Relaxed structures: Li7Mg

In Li7Mg, every Li atom was replaced by Zn or Ag. Each began in the structure of Li7Mg, and the atoms and the lattice relaxed within its symmetry.

Ag7Mg (P-6m2), held on the lattice of Li7Mg, relaxed in PBEsol (GPAW):
{"group": "P-6m2", "cell": {"a": 6.09, "c": 5.044}, "sites": [["Ag", "1c", "1/3", "2/3", 0], ["Ag", "3j", 0.3285, 0.1642, 0], ["Ag", "3k", 0.1664, 0.3328, 0.5], ["Mg", "1f", "2/3", "1/3", 0.5]]}
